Relaxed structures: Sr3Cu4As4

In Sr3Cu4As4, one Sr atom in 9 (site 2 of 2) was replaced by Ba or La. All runs used one cell of 33 atoms, in which the atoms and the lattice relaxed.

Sr3Cu4As4 (P-3m1), relaxed in r2SCAN+rVV10:
{"group": "P-3m1", "cell": {"a": 4.156, "c": 15.631}, "sites": [["As", "2d", "1/3", "2/3", 0.1378], ["As", "2d", "1/3", "2/3", 0.5951], ["Cu", "2d", "1/3", "2/3", 0.442], ["Cu", "2d", "1/3", "2/3", 0.859], ["Sr", "1a", 0, 0, 0], ["Sr", "2c", 0, 0, 0.28]]}

Sr3Cu4As4 (P-3m1), relaxed in HISS:
{"group": "P-3m1", "cell": {"a": 4.201, "c": 15.623}, "sites": [["As", "2d", "1/3", "2/3", 0.1373], ["As", "2d", "1/3", "2/3", 0.5957], ["Cu", "2d", "1/3", "2/3", 0.4433], ["Cu", "2d", "1/3", "2/3", 0.8599], ["Sr", "1a", 0, 0, 0], ["Sr", "2c", 0, 0, 0.2782]]}

Sr3Cu4As4 (P-3m1), relaxed in HSE06:
{"group": "P-3m1", "cell": {"a": 4.209, "c": 15.665}, "sites": [["As", "2d", "1/3", "2/3", 0.1374], ["As", "2d", "1/3", "2/3", 0.5956], ["Cu", "2d", "1/3", "2/3", 0.4425], ["Cu", "2d", "1/3", "2/3", 0.8595], ["Sr", "1a", 0, 0, 0], ["Sr", "2c", 0, 0, 0.2788]]}

Ba substituting for Sr (site 2 of 2) in Sr3Cu4As4 (P-3m1), 1 in 9, relaxed in r2SCAN:
{"group": "P31m", "cell": {"a": 7.24, "c": 15.869}, "sites": [["As", "3c", 0, 0.3332, 0.8613], ["As", "3c", 0, 0.34, 0.4085], ["As", "3c", 0, 0.6644, 0.1344], ["As", "3c", 0, 0.6663, 0.5969], ["Ba", "1a", 0, 0, 0.2805], ["Cu", "3c", 0, 0.3311, 0.5594], ["Cu", "3c", 0, 0.3336, 0.1368], ["Cu", "3c", 0, 0.6666, 0.8583], ["Cu", "3c", 0, 0.6704, 0.446], ["Sr", "1a", 0, 0, 0.7206], ["Sr", "1a", 0, 0, 0.9981], ["Sr", "2b", "1/3", "2/3", 0.2802], ["Sr", "2b", "1/3", "2/3", 0.7202], ["Sr", "2b", "1/3", "2/3", 0.9976]]}

Ba substituting for Sr (site 2 of 2) in Sr3Cu4As4 (P-3m1), 1 in 9, relaxed in PBEsol:
{"group": "P31m", "cell": {"a": 7.173, "c": 15.675}, "sites": [["As", "3c", 0, 0.3332, 0.8613], ["As", "3c", 0, 0.3396, 0.4084], ["As", "3c", 0, 0.6645, 0.1345], ["As", "3c", 0, 0.666, 0.5969], ["Ba", "1a", 0, 0, 0.2803], ["Cu", "3c", 0, 0.3312, 0.5605], ["Cu", "3c", 0, 0.3335, 0.1375], ["Cu", "3c", 0, 0.6666, 0.8576], ["Cu", "3c", 0, 0.6709, 0.4448], ["Sr", "1a", 0, 0, 0.7207], ["Sr", "1a", 0, 0, 0.9981], ["Sr", "2b", "1/3", "2/3", 0.28], ["Sr", "2b", "1/3", "2/3", 0.7205], ["Sr", "2b", "1/3", "2/3", 0.9976]]}

Ba substituting for Sr (site 2 of 2) in Sr3Cu4As4 (P-3m1), 1 in 9, relaxed in r2SCAN+rVV10:
{"group": "P31m", "cell": {"a": 7.209, "c": 15.773}, "sites": [["As", "3c", 0, 0.3332, 0.8614], ["As", "3c", 0, 0.3403, 0.4082], ["As", "3c", 0, 0.6643, 0.1343], ["As", "3c", 0, 0.6661, 0.5972], ["Ba", "1a", 0, 0, 0.2803], ["Cu", "3c", 0, 0.3311, 0.5596], ["Cu", "3c", 0, 0.3335, 0.1368], ["Cu", "3c", 0, 0.6666, 0.8582], ["Cu", "3c", 0, 0.6708, 0.4458], ["Sr", "1a", 0, 0, 0.7209], ["Sr", "1a", 0, 0, 0.9981], ["Sr", "2b", "1/3", "2/3", 0.2798], ["Sr", "2b", "1/3", "2/3", 0.7206], ["Sr", "2b", "1/3", "2/3", 0.9976]]}

Ba substituting for Sr (site 2 of 2) in Sr3Cu4As4 (P-3m1), 1 in 9, relaxed in HSE06:
{"group": "P31m", "cell": {"a": 7.298, "c": 15.819}, "sites": [["As", "3c", 0, 0.333, 0.8621], ["As", "3c", 0, 0.3437, 0.4068], ["As", "3c", 0, 0.663, 0.5982], ["As", "3c", 0, 0.665, 0.1341], ["Ba", "1a", 0, 0, 0.2801], ["Cu", "3c", 0, 0.3236, 0.5574], ["Cu", "3c", 0, 0.3337, 0.1363], ["Cu", "3c", 0, 0.6665, 0.8589], ["Cu", "3c", 0, 0.6764, 0.4477], ["Sr", "1a", 0, 0, 0.7218], ["Sr", "1a", 0, 0, 0.9982], ["Sr", "2b", "1/3", "2/3", 0.2779], ["Sr", "2b", "1/3", "2/3", 0.722], ["Sr", "2b", "1/3", "2/3", 0.9978]]}

La substituting for Sr (site 2 of 2) in Sr3Cu4As4 (P-3m1), 1 in 9, relaxed in r2SCAN:
{"group": "P31m", "cell": {"a": 7.242, "c": 15.599}, "sites": [["As", "3c", 0, 0.3305, 0.4019], ["As", "3c", 0, 0.3334, 0.8628], ["As", "3c", 0, 0.6671, 0.5935], ["As", "3c", 0, 0.6675, 0.1402], ["Cu", "3c", 0, 0.3331, 0.144], ["Cu", "3c", 0, 0.3341, 0.5572], ["Cu", "3c", 0, 0.6665, 0.4391], ["Cu", "3c", 0, 0.6666, 0.8597], ["La", "1a", 0, 0, 0.283], ["Sr", "1a", 0, 0, 0.0006], ["Sr", "1a", 0, 0, 0.7193], ["Sr", "2b", "1/3", "2/3", 0.001], ["Sr", "2b", "1/3", "2/3", 0.2805], ["Sr", "2b", "1/3", "2/3", 0.7192]]}

La substituting for Sr (site 2 of 2) in Sr3Cu4As4 (P-3m1), 1 in 9, relaxed in PBEsol:
{"group": "P31m", "cell": {"a": 7.178, "c": 15.399}, "sites": [["As", "3c", 0, 0.3308, 0.4017], ["As", "3c", 0, 0.3334, 0.8628], ["As", "3c", 0, 0.6673, 0.5933], ["As", "3c", 0, 0.6674, 0.1405], ["Cu", "3c", 0, 0.3331, 0.1452], ["Cu", "3c", 0, 0.3341, 0.5582], ["Cu", "3c", 0, 0.6665, 0.4377], ["Cu", "3c", 0, 0.6666, 0.8592], ["La", "1a", 0, 0, 0.2819], ["Sr", "1a", 0, 0, 0.0009], ["Sr", "1a", 0, 0, 0.7195], ["Sr", "2b", "1/3", "2/3", 0.0012], ["Sr", "2b", "1/3", "2/3", 0.2803], ["Sr", "2b", "1/3", "2/3", 0.7193]]}

La substituting for Sr (site 2 of 2) in Sr3Cu4As4 (P-3m1), 1 in 9, relaxed in r2SCAN+rVV10:
{"group": "P31m", "cell": {"a": 7.213, "c": 15.506}, "sites": [["As", "3c", 0, 0.3308, 0.4017], ["As", "3c", 0, 0.3334, 0.8629], ["As", "3c", 0, 0.6671, 0.5938], ["As", "3c", 0, 0.6674, 0.1401], ["Cu", "3c", 0, 0.3331, 0.144], ["Cu", "3c", 0, 0.334, 0.5575], ["Cu", "3c", 0, 0.6665, 0.4389], ["Cu", "3c", 0, 0.6666, 0.8597], ["La", "1a", 0, 0, 0.2824], ["Sr", "1a", 0, 0, 0.0006], ["Sr", "1a", 0, 0, 0.7197], ["Sr", "2b", "1/3", "2/3", 0.001], ["Sr", "2b", "1/3", "2/3", 0.2802], ["Sr", "2b", "1/3", "2/3", 0.7195]]}

La substituting for Sr (site 2 of 2) in Sr3Cu4As4 (P-3m1), 1 in 9, relaxed in HISS:
{"group": "P31m", "cell": {"a": 7.29, "c": 15.498}, "sites": [["As", "3c", 0, 0.3289, 0.4002], ["As", "3c", 0, 0.3335, 0.8637], ["As", "3c", 0, 0.6674, 0.5944], ["As", "3c", 0, 0.6684, 0.1403], ["Cu", "3c", 0, 0.3341, 0.1433], ["Cu", "3c", 0, 0.3358, 0.5557], ["Cu", "3c", 0, 0.6653, 0.44], ["Cu", "3c", 0, 0.6667, 0.8606], ["La", "1a", 0, 0, 0.2814], ["Sr", "1a", 0, 0, 0.0001], ["Sr", "1a", 0, 0, 0.7216], ["Sr", "2b", "1/3", "2/3", 0.0005], ["Sr", "2b", "1/3", "2/3", 0.2791], ["Sr", "2b", "1/3", "2/3", 0.7217]]}

La substituting for Sr (site 2 of 2) in Sr3Cu4As4 (P-3m1), 1 in 9, relaxed in HSE06:
{"group": "P31m", "cell": {"a": 7.302, "c": 15.532}, "sites": [["As", "3c", 0, 0.3292, 0.4003], ["As", "3c", 0, 0.3335, 0.8635], ["As", "3c", 0, 0.6672, 0.5942], ["As", "3c", 0, 0.6683, 0.1404], ["Cu", "3c", 0, 0.3339, 0.1438], ["Cu", "3c", 0, 0.3348, 0.5565], ["Cu", "3c", 0, 0.666, 0.4391], ["Cu", "3c", 0, 0.6666, 0.8602], ["La", "1a", 0, 0, 0.2818], ["Sr", "1a", 0, 0, 0.0003], ["Sr", "1a", 0, 0, 0.721], ["Sr", "2b", "1/3", "2/3", 0.0007], ["Sr", "2b", "1/3", "2/3", 0.2794], ["Sr", "2b", "1/3", "2/3", 0.721]]}
